Computed properties of PbB2O3F2 (P31m)

The starting structure is a calculated one from the Open Quantum Materials Database.

We optimised the atoms and lattice with plane-wave r2SCAN+rVV10 in VASP, keeping the symmetry. We then ran the hybrid HSE06 (VASP) and TASK (VASP) on the result. For comparison we relaxed it with rev-vdW-DF2 (VASP).

Computing times, on virtual CPUs of a shared Intel Xeon server
Method | k-points | One run
r2SCAN+rVV10 (VASP) | 7×7×6 | 2.9 min on 2 CPUs
rev-vdW-DF2 (VASP) | 7×7×6 | 98 s on 6 CPUs
TPSS (VASP) | 7×7×6 | 4.8 min on 1 CPU
TASK (VASP) | 7×7×6 | 4 min on 1 CPU
HSEsol (VASP) | 4×4×3 | 3.9 min on 2 CPUs
HSE06 (VASP) | 4×4×3 | 3.6 min on 2 CPUs
One run is the wall time to compute the 8-atom cell from scratch, at fixed geometry with those k-points, plus any analysis of its bands, orbitals and charges, which differs between methods.

Spin-orbit coupling is left out of the properties listed below, though the crystal holds Pb. TASK is a meta-GGA for band gaps, whose exchange depends strongly on the kinetic energy density, with LDA correlation.

The crystal is trigonal (P31m). Its primitive cell in JSON:
{"lattice_angstrom": [[4.5113, 0.0, 0.0], [-2.2556, 3.9069, 0.0], [0.0, 0.0, 4.6263]], "species": ["B", "B", "O", "O", "O", "F", "F", "Pb"], "fractional": [[0.3333, 0.6667, 0.4568], [0.6667, 0.3333, 0.4568], [0.3955, 0.0, 0.3607], [0.0, 0.3955, 0.3607], [0.6045, 0.6045, 0.3607], [0.3333, 0.6667, 0.7766], [0.6667, 0.3333, 0.7766], [0.0, 0.0, 0.0047]]}

B has 1 F at 1.48 and 3 O at 1.45 Å; Pb has 3 O at 2.43 Å.

Property | r2SCAN+rVV10 | HSE06 | rev-vdW-DF2 | TASK
Band gap (eV) | 5.93 | 6.85 | 5.30 | 7.39
Formation energy (eV/atom) | −2.664 | n/a | −2.548 | n/a
Volume per atom (Å³) | 10.19 | n/a | 10.46 | n/a
Harmonic-mean electron mass (m_e) | 0.958 | n/a | 0.984 | 1.092
Harmonic-mean hole mass (m_e) | 1.72 | n/a | n/a | n/a

In r2SCAN+rVV10 the gap is indirect; the valence edge is mainly O p, Pb s and F p; the conduction edge is mainly Pb p.